Relaxed structures: HfCuAl5

One point defect at a time was put into HfCuAl5: Hf vacancy; Cu-on-Hf antisite; B interstitial. The perfect cell has 28 atoms. Its lattice was held, and the atoms relaxed.

HfCuAl5 (P4/mmm), relaxed in r2SCAN:
{"group": "P4/mmm", "cell": {"a": 4.151, "c": 6.67}, "sites": [["Al", "1c", 0.5, 0.5, 0], ["Al", "4i", 0, 0.5, 0.2958], ["Cu", "1b", 0, 0, 0.5], ["Hf", "1a", 0, 0, 0]]}

HfCuAl5 (P4/mmm), relaxed in PBEsol:
{"group": "P4/mmm", "cell": {"a": 4.083, "c": 6.85}, "sites": [["Al", "1c", 0.5, 0.5, 0], ["Al", "4i", 0, 0.5, 0.2964], ["Cu", "1b", 0, 0, 0.5], ["Hf", "1a", 0, 0, 0]]}

HfCuAl5 (P4/mmm), relaxed in r2SCAN+SOC:
{"group": "P4/mmm", "cell": {"a": 4.149, "c": 6.671}, "sites": [["Al", "1c", 0.5, 0.5, 0], ["Al", "4i", 0, 0.5, 0.2957], ["Cu", "1b", 0, 0, 0.5], ["Hf", "1a", 0, 0, 0]]}

A neutral Hf vacancy in HfCuAl5 (P4/mmm), 28-atom cell, relaxed in r2SCAN:
{"group": "I4/mmm", "cell": {"a": 8.302, "c": 13.34}, "sites": [["Al", "8h", 0.2455, 0.2455, 0], ["Al", "16n", 0, 0.2428, 0.1436], ["Al", "16n", 0, 0.2521, 0.352], ["Cu", "4d", 0, 0.5, 0.25], ["Cu", "4e", 0, 0, 0.2526], ["Hf", "2b", 0, 0, 0.5], ["Hf", "4c", 0, 0.5, 0]]}

A neutral Hf vacancy in HfCuAl5 (P4/mmm), 28-atom cell, relaxed in PBEsol:
{"group": "I4/mmm", "cell": {"a": 8.165, "c": 13.7}, "sites": [["Al", "8h", 0.2435, 0.2435, 0], ["Al", "16n", 0, 0.244, 0.1452], ["Al", "16n", 0, 0.2521, 0.3523], ["Cu", "4d", 0, 0.5, 0.25], ["Cu", "4e", 0, 0, 0.2529], ["Hf", "2b", 0, 0, 0.5], ["Hf", "4c", 0, 0.5, 0]]}

A neutral Hf vacancy in HfCuAl5 (P4/mmm), 28-atom cell, relaxed in r2SCAN+SOC:
{"group": "I4/mmm", "cell": {"a": 8.298, "c": 13.342}, "sites": [["Al", "8h", 0.2456, 0.2456, 0], ["Al", "16n", 0, 0.2428, 0.1436], ["Al", "16n", 0, 0.2521, 0.352], ["Cu", "4d", 0, 0.5, 0.25], ["Cu", "4e", 0, 0, 0.2526], ["Hf", "2b", 0, 0, 0.5], ["Hf", "4c", 0, 0.5, 0]]}

A neutral Cu-on-Hf antisite in HfCuAl5 (P4/mmm), 28-atom cell, relaxed in r2SCAN:
{"group": "I4/mmm", "cell": {"a": 8.302, "c": 13.34}, "sites": [["Al", "8h", 0.2427, 0.2427, 0], ["Al", "16n", 0, 0.2406, 0.1436], ["Al", "16n", 0, 0.2537, 0.3528], ["Cu", "2a", 0, 0, 0], ["Cu", "4d", 0, 0.5, 0.25], ["Cu", "4e", 0, 0, 0.2588], ["Hf", "2b", 0, 0, 0.5], ["Hf", "4c", 0, 0.5, 0]]}

A neutral Cu-on-Hf antisite in HfCuAl5 (P4/mmm), 28-atom cell, relaxed in PBEsol:
{"group": "I4/mmm", "cell": {"a": 8.165, "c": 13.7}, "sites": [["Al", "8h", 0.2414, 0.2414, 0], ["Al", "16n", 0, 0.2422, 0.1454], ["Al", "16n", 0, 0.254, 0.3533], ["Cu", "2a", 0, 0, 0], ["Cu", "4d", 0, 0.5, 0.25], ["Cu", "4e", 0, 0, 0.2585], ["Hf", "2b", 0, 0, 0.5], ["Hf", "4c", 0, 0.5, 0]]}

A neutral Cu-on-Hf antisite in HfCuAl5 (P4/mmm), 28-atom cell, relaxed in r2SCAN+SOC:
{"group": "I4/mmm", "cell": {"a": 8.298, "c": 13.342}, "sites": [["Al", "8h", 0.2428, 0.2428, 0], ["Al", "16n", 0, 0.2407, 0.1436], ["Al", "16n", 0, 0.2537, 0.3529], ["Cu", "2a", 0, 0, 0], ["Cu", "4d", 0, 0.5, 0.25], ["Cu", "4e", 0, 0, 0.2587], ["Hf", "2b", 0, 0, 0.5], ["Hf", "4c", 0, 0.5, 0]]}

A neutral B interstitial in HfCuAl5 (P4/mmm), 28-atom cell, relaxed in r2SCAN:
{"group": "Immm", "cell": {"a": 8.302, "b": 8.302, "c": 13.34}, "sites": [["Al", "4g", 0, 0.2536, 0], ["Al", "4h", 0, 0.2439, 0.5], ["Al", "4i", 0, 0, 0.1537], ["Al", "4i", 0, 0, 0.354], ["Al", "4j", 0, 0.5, 0.1469], ["Al", "4j", 0, 0.5, 0.3471], ["Al", "16o", 0.2479, 0.2483, 0.3512], ["B", "2a", 0, 0, 0], ["Cu", "8m", 0.2498, 0.5, 0.2507], ["Hf", "4e", 0.2316, 0.5, 0.5], ["Hf", "4f", 0.2473, 0.5, 0]]}

A neutral B interstitial in HfCuAl5 (P4/mmm), 28-atom cell, relaxed in PBEsol:
{"group": "Immm", "cell": {"a": 8.165, "b": 8.165, "c": 13.7}, "sites": [["Al", "4g", 0, 0.2555, 0], ["Al", "4h", 0, 0.2422, 0.5], ["Al", "4i", 0, 0, 0.152], ["Al", "4i", 0, 0, 0.3526], ["Al", "4j", 0, 0.5, 0.1476], ["Al", "4j", 0, 0.5, 0.3469], ["Al", "16o", 0.2479, 0.2486, 0.3508], ["B", "2a", 0, 0, 0], ["Cu", "8m", 0.2499, 0, 0.2493], ["Hf", "4e", 0.2284, 0.5, 0.5], ["Hf", "4f", 0.2487, 0.5, 0]]}

A neutral B interstitial in HfCuAl5 (P4/mmm), 28-atom cell, relaxed in r2SCAN+SOC:
{"group": "Immm", "cell": {"a": 8.298, "b": 8.298, "c": 13.342}, "sites": [["Al", "4g", 0, 0.2537, 0], ["Al", "4h", 0, 0.2438, 0.5], ["Al", "4i", 0, 0, 0.1536], ["Al", "4i", 0, 0, 0.354], ["Al", "4j", 0, 0.5, 0.1469], ["Al", "4j", 0, 0.5, 0.3472], ["Al", "16o", 0.2477, 0.2483, 0.3512], ["B", "2a", 0, 0, 0], ["Cu", "8m", 0.2498, 0.5, 0.2507], ["Hf", "4e", 0.2316, 0.5, 0.5], ["Hf", "4f", 0.2472, 0.5, 0]]}
